Relaxed structures from a DFT study of Pb on Al's site in AlN (P63mc)

They can include metastable forms, forms that only their symmetry keeps from distorting, and reference structures, such as a clean host or a free molecule. Many lattices were held, and may come from another functional.

A supercell with the defect (35 Al, 36 N and 1 Pb atoms, charge -1), relaxed in r2SCAN:
72
Lattice="9.3154 0 0 4.6577 8.0673 0 0 0 9.952" pbc="T T T"
Al 4.658 4.482 0.009
Al 9.316 7.171 0.001
Pb 9.316 1.793 0.158
N 3.085 1.781 1.903
N 6.226 1.781 1.903
N 4.656 4.48 1.903
N 7.778 4.47 1.903
N 10.848 4.47 1.903
N 6.208 7.189 1.903
N 9.313 7.169 1.902
N 12.418 7.189 1.903
Al 4.658 0.896 2.484
Al 3.096 3.58 2.484
Al 6.219 3.58 2.484
Al 4.658 6.285 2.484
Al 7.763 6.275 2.484
Al 10.868 6.275 2.484
Al 1.59 0.875 2.642
Al 7.725 0.874 2.642
Al 9.315 3.63 2.642
N 9.313 1.791 2.728
N 4.66 0.897 4.374
N 3.111 3.59 4.378
N 6.21 3.589 4.378
N 4.661 6.273 4.378
N 7.767 6.278 4.374
N 10.869 6.278 4.374
N 1.658 0.839 4.523
N 7.663 0.839 4.523
N 9.318 3.706 4.523
Al 9.316 1.793 4.779
Al 3.144 1.802 5.006
Al 6.172 1.802 5.006
Al 4.658 4.482 4.98
Al 7.736 4.511 5.006
Al 10.895 4.511 5.006
Al 6.222 7.133 5.006
Al 12.409 7.133 5.006
Al 9.316 7.171 4.978
N 9.313 1.791 6.81
N 3.141 1.818 6.871
N 6.17 1.818 6.871
N 4.656 4.48 6.883
N 7.718 4.499 6.871
N 10.909 4.499 6.871
N 6.204 7.122 6.871
N 12.423 7.122 6.871
N 9.313 7.169 6.885
Al 1.569 0.887 7.35
Al 7.746 0.886 7.35
Al 9.315 3.605 7.351
Al 4.658 0.9 7.492
Al 3.11 3.589 7.478
Al 6.205 3.588 7.478
Al 4.658 6.268 7.478
Al 7.76 6.273 7.492
Al 10.871 6.273 7.492
N 1.781 0.768 9.185
N 7.54 0.768 9.185
N 9.318 3.848 9.186
N 4.66 0.897 9.384
N 3.106 3.587 9.382
N 6.214 3.587 9.382
N 4.66 6.278 9.382
N 7.767 6.278 9.384
N 10.869 6.277 9.384
Al 3.121 1.775 9.939
Al 6.195 1.775 9.939
Al 7.771 4.505 9.94
Al 10.86 4.505 9.939
Al 6.235 7.167 9.939
Al 12.397 7.167 9.94

A supercell with the defect (95 Al, 96 N and 1 Pb atoms, charge -1), relaxed in r2SCAN:
192
Lattice="12.4205 0 0 6.2102 10.7565 0 0 0 14.928" pbc="T T T"
Al 6.21 1.798 0.012
Al 4.654 4.48 0.006
Al 7.767 4.48 0.006
Al 6.21 7.176 0.006
Al 9.311 7.169 0.013
Al 12.42 7.172 0.001
Al 15.53 7.169 0.012
Al 10.869 9.86 0.001
Al 13.972 9.86 0.001
Pb 12.42 1.793 0.159
N 3.093 1.784 1.91
N 6.21 1.796 1.911
N 9.327 1.784 1.91
N 4.651 4.478 1.909
N 7.769 4.478 1.909
N 10.881 4.476 1.911
N 13.959 4.476 1.91
N 6.21 7.178 1.909
N 9.312 7.169 1.912
N 12.42 7.169 1.907
N 15.529 7.169 1.911
N 7.765 9.874 1.911
N 10.866 9.861 1.907
N 13.974 9.861 1.907
N 17.076 9.874 1.91
Al 4.658 0.897 2.499
Al 7.762 0.898 2.499
Al 3.093 3.578 2.502
Al 6.21 3.587 2.495
Al 9.328 3.578 2.502
Al 4.659 6.274 2.495
Al 7.762 6.274 2.495
Al 10.867 6.275 2.499
Al 13.974 6.275 2.499
Al 6.21 8.979 2.502
Al 9.315 8.963 2.499
Al 12.421 8.964 2.492
Al 15.526 8.963 2.499
Al 1.595 0.872 2.643
Al 10.826 0.872 2.643
Al 12.421 3.634 2.643
N 12.421 1.793 2.705
N 4.673 0.898 4.397
N 7.748 0.898 4.397
N 3.105 3.585 4.407
N 6.211 3.588 4.393
N 9.317 3.585 4.407
N 4.66 6.274 4.393
N 7.762 6.274 4.393
N 10.86 6.287 4.397
N 13.982 6.288 4.397
N 6.211 8.966 4.407
N 9.322 8.95 4.397
N 12.421 8.964 4.391
N 15.519 8.951 4.397
N 1.657 0.837 4.524
N 10.765 0.837 4.523
N 12.421 3.706 4.524
Al 12.421 1.793 4.783
Al 3.14 1.794 5.032
Al 6.21 1.795 4.985
Al 9.281 1.794 5.031
Al 4.66 4.483 4.983
Al 7.761 4.483 4.983
Al 10.849 4.511 5.031
Al 13.992 4.511 5.031
Al 6.21 7.169 4.983
Al 9.314 7.17 4.985
Al 12.42 7.171 4.981
Al 15.527 7.17 4.985
Al 7.779 9.829 5.031
Al 17.062 9.829 5.031
Al 10.868 9.86 4.982
Al 13.972 9.86 4.981
N 12.42 1.792 6.82
N 3.127 1.803 6.915
N 6.21 1.795 6.882
N 9.293 1.803 6.915
N 4.665 4.486 6.878
N 7.755 4.486 6.878
N 10.847 4.496 6.915
N 13.993 4.495 6.915
N 6.21 7.162 6.878
N 9.313 7.169 6.882
N 12.42 7.173 6.88
N 15.527 7.169 6.882
N 7.765 9.835 6.915
N 17.076 9.835 6.915
N 10.87 9.859 6.88
N 13.971 9.859 6.88
Al 1.539 0.905 7.427
Al 10.882 0.905 7.427
Al 12.421 3.569 7.427
Al 4.666 0.892 7.479
Al 7.754 0.892 7.479
Al 3.119 3.594 7.48
Al 6.21 3.587 7.473
Al 9.302 3.593 7.48
Al 4.659 6.274 7.473
Al 7.762 6.274 7.473
Al 10.867 6.284 7.479
Al 13.974 6.284 7.479
Al 6.21 8.948 7.479
Al 9.323 8.958 7.479
Al 12.421 8.964 7.473
Al 15.518 8.958 7.479
N 1.553 0.897 9.346
N 10.868 0.897 9.346
N 12.421 3.586 9.346
N 4.669 0.889 9.368
N 7.753 0.889 9.367
N 3.119 3.594 9.361
N 6.211 3.586 9.371
N 9.302 3.594 9.361
N 4.659 6.275 9.371
N 7.763 6.275 9.371
N 10.87 6.288 9.367
N 13.972 6.288 9.367
N 6.211 8.948 9.361
N 9.328 8.959 9.367
N 12.421 8.964 9.372
N 15.514 8.959 9.367
Al 3.112 1.796 9.925
Al 9.309 1.796 9.924
Al 12.421 1.793 9.937
Al 10.862 4.486 9.925
Al 13.979 4.486 9.924
Al 7.763 9.853 9.924
Al 17.078 9.853 9.924
Al 6.21 1.792 9.964
Al 4.66 4.483 9.966
Al 7.76 4.483 9.966
Al 6.21 7.168 9.965
Al 9.316 7.171 9.964
Al 12.421 7.173 9.965
Al 15.525 7.171 9.964
Al 10.87 9.859 9.966
Al 13.971 9.859 9.966
N 3.128 1.807 11.807
N 9.291 1.807 11.806
N 12.42 1.792 11.849
N 10.844 4.495 11.807
N 13.997 4.494 11.807
N 7.762 9.832 11.807
N 17.078 9.832 11.806
N 6.21 1.795 11.856
N 4.662 4.484 11.862
N 7.758 4.484 11.862
N 6.21 7.165 11.862
N 9.312 7.169 11.856
N 12.42 7.17 11.862
N 15.528 7.169 11.856
N 10.867 9.86 11.862
N 13.973 9.86 11.862
Al 1.59 0.875 12.371
Al 4.656 0.901 12.447
Al 7.765 0.901 12.447
Al 10.83 0.875 12.37
Al 3.101 3.583 12.428
Al 9.32 3.583 12.428
Al 12.421 3.628 12.371
Al 10.865 6.271 12.447
Al 13.976 6.271 12.447
Al 6.21 8.969 12.428
Al 9.311 8.963 12.447
Al 15.531 8.963 12.447
Al 6.21 3.585 12.45
Al 4.657 6.275 12.45
Al 7.764 6.275 12.45
Al 12.421 8.964 12.455
N 1.812 0.747 14.186
N 10.608 0.747 14.185
N 12.421 3.886 14.186
N 4.698 0.897 14.345
N 7.723 0.897 14.345
N 3.101 3.583 14.341
N 9.321 3.583 14.34
N 10.848 6.31 14.346
N 13.993 6.309 14.345
N 9.336 8.929 14.346
N 15.506 8.929 14.346
N 6.211 8.97 14.34
N 12.421 8.964 14.35
N 6.211 3.59 14.351
N 4.662 6.273 14.351
N 7.76 6.273 14.351
Al 3.147 1.775 14.923
Al 9.274 1.775 14.923
Al 10.862 4.527 14.924
Al 13.979 4.527 14.923
Al 7.799 9.833 14.924
Al 17.042 9.833 14.923

A supercell with the defect (35 Al, 36 N and 1 Pb atoms, charge -1), relaxed in HSE06 with r2SCAN's correction to the forces for the k-mesh:
72
Lattice="9.3133 0 0 4.6567 8.0656 0 0 0 9.9491" pbc="T T T"
Al 4.657 4.481 0.01
Al 9.314 7.17 0.002
Pb 9.314 1.792 0.155
N 3.084 1.78 1.901
N 6.225 1.78 1.901
N 4.654 4.479 1.903
N 7.777 4.469 1.902
N 10.845 4.468 1.901
N 6.207 7.188 1.902
N 9.311 7.167 1.901
N 12.416 7.188 1.901
Al 4.657 0.896 2.483
Al 3.095 3.579 2.482
Al 6.218 3.579 2.482
Al 4.657 6.284 2.482
Al 7.761 6.273 2.483
Al 10.866 6.273 2.483
Al 1.589 0.875 2.642
Al 7.724 0.875 2.642
Al 9.313 3.628 2.642
N 9.311 1.791 2.739
N 4.659 0.897 4.372
N 3.11 3.589 4.377
N 6.209 3.589 4.377
N 4.66 6.272 4.377
N 7.765 6.276 4.373
N 10.867 6.276 4.373
N 1.659 0.838 4.523
N 7.659 0.838 4.523
N 9.316 3.708 4.523
Al 9.314 1.793 4.776
Al 3.144 1.802 5.005
Al 6.17 1.802 5.005
Al 4.657 4.481 4.977
Al 7.734 4.511 5.005
Al 10.893 4.511 5.005
Al 6.221 7.132 5.005
Al 12.407 7.131 5.005
Al 9.314 7.17 4.975
N 9.311 1.79 6.806
N 3.141 1.818 6.87
N 6.168 1.818 6.87
N 4.654 4.479 6.88
N 7.716 4.498 6.87
N 10.906 4.499 6.87
N 6.202 7.12 6.87
N 12.42 7.12 6.87
N 9.311 7.167 6.882
Al 1.568 0.887 7.346
Al 7.745 0.887 7.346
Al 9.313 3.603 7.346
Al 4.657 0.899 7.49
Al 3.11 3.588 7.476
Al 6.203 3.588 7.476
Al 4.657 6.266 7.476
Al 7.759 6.272 7.49
Al 10.868 6.272 7.49
N 1.769 0.775 9.184
N 7.55 0.775 9.184
N 9.316 3.834 9.184
N 4.659 0.897 9.382
N 3.106 3.586 9.379
N 6.213 3.586 9.379
N 4.66 6.277 9.379
N 7.765 6.277 9.381
N 10.867 6.276 9.382
Al 3.119 1.774 9.936
Al 6.195 1.774 9.936
Al 7.771 4.503 9.936
Al 10.857 4.503 9.936
Al 6.233 7.167 9.936
Al 12.395 7.167 9.936

A supercell with the defect (35 Al, 36 N and 1 Pb atoms, charge -1), relaxed in PBEsol with r2SCAN's correction to the forces for the k-mesh:
72
Lattice="9.3391 0 0 4.6695 8.0879 0 0 0 9.9644" pbc="T T T"
Al 4.67 4.494 0.01
Al 9.34 7.19 0.001
Pb 9.341 1.798 0.163
N 3.093 1.785 1.905
N 6.241 1.785 1.905
N 4.667 4.491 1.907
N 7.797 4.481 1.905
N 10.876 4.481 1.905
N 6.223 7.207 1.905
N 9.336 7.187 1.905
N 12.45 7.207 1.905
Al 4.669 0.898 2.485
Al 3.104 3.589 2.485
Al 6.235 3.589 2.485
Al 4.669 6.3 2.485
Al 7.782 6.291 2.485
Al 10.895 6.291 2.485
Al 1.596 0.876 2.641
Al 7.742 0.875 2.642
Al 9.339 3.641 2.641
N 9.336 1.795 2.729
N 4.672 0.899 4.379
N 3.119 3.599 4.383
N 6.226 3.599 4.383
N 4.673 6.289 4.383
N 7.787 6.294 4.379
N 10.897 6.294 4.379
N 1.661 0.843 4.53
N 7.684 0.843 4.53
N 9.342 3.715 4.53
Al 9.339 1.798 4.789
Al 3.153 1.808 5.011
Al 6.186 1.808 5.011
Al 4.67 4.494 4.985
Al 7.754 4.523 5.011
Al 10.925 4.523 5.011
Al 12.442 7.15 5.011
Al 6.238 7.15 5.011
Al 9.339 7.19 4.983
N 9.336 1.795 6.811
N 3.149 1.823 6.882
N 6.184 1.823 6.882
N 4.667 4.491 6.892
N 7.736 4.51 6.882
N 10.937 4.511 6.882
N 6.219 7.139 6.881
N 12.455 7.139 6.882
N 9.337 7.187 6.895
Al 1.571 0.89 7.354
Al 7.768 0.89 7.355
Al 9.339 3.612 7.354
Al 4.669 0.901 7.503
Al 3.119 3.598 7.489
Al 6.22 3.598 7.489
Al 4.67 6.283 7.489
Al 7.78 6.289 7.503
Al 10.898 6.289 7.503
N 1.781 0.773 9.196
N 7.566 0.774 9.197
N 9.342 3.853 9.196
N 4.673 0.9 9.399
N 3.115 3.597 9.396
N 6.23 3.597 9.396
N 4.673 6.294 9.396
N 7.787 6.294 9.399
N 10.898 6.294 9.399
Al 3.127 1.781 9.952
Al 6.213 1.781 9.952
Al 7.791 4.514 9.952
Al 10.888 4.514 9.952
Al 6.248 7.186 9.952
Al 12.431 7.186 9.952
